Ta2VFe2Co (C2/m)

This crystal was modelled from Ta2VFe3 (R-3m) by replacing 33.3% of the Fe by Co in an ordered pattern.

Method
r2SCAN: meta-GGA DFT (our DFT code), gave the structure
PBEsol: plane-wave DFT (our DFT code), relaxed for itself
PET-OMat-S: machine-learned potential, relaxed for itself

Computing times, on virtual CPUs of a shared AMD EPYC server
Method | k-points | One run
r2SCAN (our DFT code) | 9×9×9 | 3.3 min on 1 CPU
PBEsol (our DFT code) | 9×9×9 | 2.1 min on 1 CPU
r2SCAN+SOC (VASP) | 9×9×9 | not given
r2SCAN+rVV10 (VASP) | 9×9×9 | not given
PET-OMat-S | n/a | under 1 s on 1 CPU
PBEsol+DMFT (w2dynamics) | 8×8×8 | not given
One run is the wall time to compute the 6-atom cell from scratch, at fixed geometry with those k-points, plus any analysis of its bands, orbitals and charges, which differs between methods. DMFT's k-points and times are for primitive cells, which can have fewer atoms, and one run covers its bands and all the iterations of its loop.

r2SCAN tends to overstate a metal's moments. Bulk Ta2VFe2Co was computed with parallel spins. At its relaxed geometry under PBEsol, one antiparallel start ends within 15 meV per magnetic atom, so the true order is left open. That test may not hold for r2SCAN, which finds much larger moments.

Structure
data_Ta2VFe2Co
_symmetry_space_group_name_H-M 'C2/m'
_symmetry_Int_Tables_number 12
_cell_length_a 8.359
_cell_length_b 4.883
_cell_length_c 4.879
_cell_angle_alpha 90
_cell_angle_beta 124.8
_cell_angle_gamma 90
loop_
_atom_site_label
_atom_site_fract_x
_atom_site_fract_y
_atom_site_fract_z
V1 0 0 0
Co1 0 0 0.5
Fe1 0.25 0.25 0
Ta1 0.3725 0 0.6251

Properties
Property | Method and value
Formation energy (eV/atom) | PBEsol gives −0.292, PET-OMat-S gives −0.241
Spin moment per atom (μB) | PBEsol gives 0.11
Volume per atom (Å³) | PBEsol gives 12.80, PET-OMat-S gives 13.28
Bulk modulus (GPa) | PBEsol gives 256, PET-OMat-S gives 193

Local-orbital PBEsol in the program SIESTA disagrees on the spin moment per atom, giving 0.32 μB. LDA in the program GPAW has no result, as it didn't converge within the allowed steps. r2SCAN-L in the program VASP has no result, as it failed a test of convergence. Dynamical mean-field theory (PBEsol+DMFT in w2dynamics; U = 7.3 eV and J = 0.88 eV on Co d; U = 6.6 eV and J = 0.82 eV on Fe d; U = 4.9 eV and J = 0.64 eV on V d) describes the paramagnet at 600 K. Such results depend on U and J. The paramagnet is a Fermi liquid. It has a mass enhancement of 1.4 and no large unscreened d moment.

Stability
At 0 K, r2SCAN finds no imaginary vibration at the zone centre. Its r2SCAN energy of mixing from Ta2VFe3 and Ta2VCo3 in the R-3m structure is +20 meV/atom.